CsBiTe2 (R-3m)

This crystal was modelled from LiBiTe2 (R-3m) by replacing Li by Cs.

We optimised the atoms and lattice with plane-wave r2SCAN in VASP, keeping the symmetry. We then ran the hybrid HSE06 (VASP) on the result. For comparison we relaxed it with PBEsol (VASP).

Computing times, on virtual CPUs of a shared Intel Xeon server
Method | k-points | One run
r2SCAN (VASP) | 8×8×8 | not given
PBEsol (VASP) | 8×8×8 | not given
rSCAN (GPAW) | 8×8×8 | 11 min on 4 CPUs
TASK (GPAW) | 8×8×8 | 13 min on 2 CPUs
HSE06 (VASP) | 4×4×4 | not given
DD-RSH-CAM (VASP) | 4×4×4 | not given
One run is the wall time to compute the 4-atom cell from scratch, at fixed geometry with those k-points, plus any analysis of its bands, orbitals and charges, which differs between methods. One run of DD-RSH-CAM (VASP) leaves out the run for its permittivity.

Spin-orbit coupling is left out of the properties listed below, though the crystal holds Bi and Te. For the thermal conductivity, force constants were fitted to randomly displaced supercells, with k-meshes of their own, for the phonons' Boltzmann equation with three-phonon, four-phonon and isotope scattering. The crystal is perfect, ordered and at its 0 K volume, and conduction and scattering by electrons are left out. With r2SCAN or PBEsol, half of about 90 measured crystals came within a fifth and nine in ten within a factor of 2, not counting the softest and most anharmonic, for which no value is given. Heat that tunnels between modes is added, by Wigner's formula. Where no program gave Born charges under r2SCAN, PBEsol's were used, which in eleven tests changed a value by up to 4%. A learned potential lacks long-range dipole forces, and is typically 10 to 25% from DFT.

data_CsBiTe2
_symmetry_space_group_name_H-M 'R-3m'
_symmetry_Int_Tables_number 166
_cell_length_a 4.626
_cell_length_b 4.626
_cell_length_c 26.886
_cell_angle_alpha 90
_cell_angle_beta 90
_cell_angle_gamma 120
loop_
_atom_site_label
_atom_site_fract_x
_atom_site_fract_y
_atom_site_fract_z
Cs1 0 0 0
Te1 0 0 0.231
Bi1 0 0 0.5

Method | Band gap (eV) | Formation energy (eV/atom) | Volume per atom (Å³) | Mean lattice thermal conductivity at 300 K (W/(m K))
r2SCAN | 1.32 | −0.736 | 41.52 | 1.21
HSE06 | 1.54 | n/a | n/a | n/a
PBEsol | 1.02 | −0.611 | 39.73 | n/a

In r2SCAN the gap is indirect; the valence edge is mainly Te p; the conduction edge is mainly Bi p and Te s.

At 0 K, r2SCAN finds no imaginary vibration at the zone centre.